Relaxed structures: Mg2ZnS3

One point defect at a time was put into Mg2ZnS3: Zn-on-S antisite (site 2 of 2); Mg vacancy; Zn interstitial. The perfect cell has 30 atoms. Its lattice was held, and the atoms relaxed.

Mg2ZnS3 (Immm), relaxed in PBE (VASP):
{"group": "Immm", "cell": {"a": 3.67, "b": 5.191, "c": 10.99}, "sites": [["Mg", "4i", 0, 0, 0.1658], ["S", "2b", 0, 0.5, 0.5], ["S", "4j", 0, 0.5, 0.1631], ["Zn", "2c", 0, 0, 0.5]]}

A neutral Zn-on-S antisite (site 2 of 2) in Mg2ZnS3 (Immm), 30-atom cell, relaxed in PBE (VASP):
{"group": "C2/m", "cell": {"a": 12.171, "b": 10.99, "c": 8.989, "beta": 119.48}, "sites": [["Mg", "4g", 0, 0.343, 0], ["Mg", "8j", 0.1048, 0.1806, 0.3803], ["Mg", "8j", 0.1969, 0.3307, 0.7963], ["S", "4h", 0, 0.3229, 0.5], ["S", "4i", 0.0954, 0.5, 0.8869], ["S", "4i", 0.2024, 0, 0.3065], ["S", "8j", 0.0993, 0.1711, 0.9149], ["S", "8j", 0.209, 0.3416, 0.3043], ["Zn", "2a", 0, 0, 0], ["Zn", "2c", 0, 0, 0.5], ["Zn", "4i", 0.1064, 0.5, 0.3928], ["Zn", "4i", 0.1674, 0, 0.7935]]}

A neutral Mg vacancy in Mg2ZnS3 (Immm), 30-atom cell, relaxed in PBE (VASP):
29
Lattice="5.5043 2.5954 -5.4948 5.5043 2.5954 5.4948 7.3391 -5.1909 0" pbc="T T T"
Mg 12.853 -2.569 -3.683
S 9.167 0.003 -3.63
S 11.054 -2.625 -1.793
Mg 3.694 -0.019 -1.84
Mg 7.301 -0.045 -1.844
Mg 11.009 0 -1.764
Mg 14.717 0.045 -1.844
S 10.963 2.625 -1.793
S 7.486 -2.63 -1.731
S 7.339 2.595 -1.718
Zn 5.504 -2.595 -0.146
Zn 9.179 -2.579 0.03
S 5.504 -0.167 -0.01
S 1.835 0 -0.011
S 9.123 -0.047 -0.044
S 12.894 0.047 -0.044
S 16.513 0.167 -0.01
Zn 12.838 2.579 0.03
Zn 12.78 -2.356 0.054
Zn 9.238 2.356 0.054
S 11.008 -2.699 1.734
S 11.01 2.699 1.734
Mg 3.66 -0.026 1.812
Mg 7.352 -0.022 1.8
Mg 14.666 0.022 1.8
S 7.339 2.595 1.752
S 7.346 -2.599 1.865
Mg 12.819 -2.576 3.655
S 9.027 0.034 3.763

A neutral Zn interstitial in Mg2ZnS3 (Immm), 30-atom cell, relaxed in PBE (VASP):
31
Lattice="5.5043 2.5954 -5.4948 5.5043 2.5954 5.4948 7.3391 -5.1909 0" pbc="T T T"
S 9.08 0.026 -3.568
Mg 5.648 2.516 -3.631
S 7.551 -2.622 -2.044
Mg 3.644 0.08 -1.979
S 11.08 -2.564 -1.904
Mg 11.068 0 -1.921
S 11.055 2.564 -1.904
Mg 7.314 -0.027 -1.801
Mg 14.821 0.027 -1.8
S 7.398 2.595 -1.815
Zn 6.542 -3.182 -0.058
Zn 9.451 -2.568 -0.058
Zn 12.901 -2.482 -0.058
Zn 4.588 -2.01 -0.058
S 16.656 -0.211 -0.058
S 9.237 -0.051 -0.058
S 1.894 0.001 -0.058
S 12.898 0.051 -0.058
S 5.48 0.211 -0.058
Zn 9.235 2.482 -0.058
Zn 12.686 2.568 -0.058
Mg 7.314 -0.027 1.685
Mg 14.821 0.027 1.685
S 7.398 2.595 1.699
S 11.08 -2.564 1.789
Mg 11.068 0 1.805
S 11.055 2.564 1.788
S 7.551 -2.622 1.928
Mg 3.644 0.08 1.863
S 9.08 0.026 3.452
Mg 5.648 2.516 3.516
